Pt2Ga5 (R-3m)

Pt2Ga5 was built from Pt2Sn5 (R-3m) by replacing Sn by Ga.

We optimised the atoms and lattice with plane-wave r2SCAN, keeping the symmetry. For comparison we relaxed it with PBEsol and the machine-learned potential PET-OMAD-S.

Computing times, on virtual CPUs of a shared Intel Xeon server
Method | k-points | One run
r2SCAN | 9×9×9 | 2.5 min on 1 CPU
PBEsol | 9×9×9 | 92 s on 1 CPU
r2SCAN+rVV10 | 9×9×9 | 76 s on 1 CPU
HISS+SOC | 7×7×7 | 4.6 min on 16 CPUs
PET-OMAD-S | n/a | under 1 s on 1 CPU
One run is the wall time to compute the 7-atom cell from scratch, at fixed geometry with those k-points, plus any analysis of its bands, orbitals and charges, which differs between methods.

r2SCAN: This metal's shear constants change too much with the k-mesh or smearing to give. The density of states is a broadened average over interpolated bands, and can be 20% or more from the value at the Fermi level itself.

The crystal is trigonal, R-3m (No. 166, hexagonal axes), with a = 4.071 Å, c = 25.982 Å. Its sites are Ga 3a (0, 0, 0), 6c (0, 0, 0.1962), 6c (0, 0, 0.3912); Pt 6c (0, 0, 0.0968).

At 0 K, PBEsol finds no imaginary vibration at the zone centre.

Formation energy (eV/atom): r2SCAN gives −0.495, PBEsol gives −0.458, PET-OMAD-S gives −0.455
Volume per atom (Å³): r2SCAN gives 17.75, PBEsol gives 17.59, PET-OMAD-S gives 17.68
Bulk modulus (GPa): r2SCAN gives 101, PBEsol gives 100, PET-OMAD-S gives 95
Density of states at E_F (states/eV per atom): r2SCAN gives 0.32, PBEsol gives 0.34
Highest phonon at Γ (cm⁻¹): PBEsol gives 249, PET-OMAD-S gives 257

It has no band gap in r2SCAN. It has none in HISS+SOC either.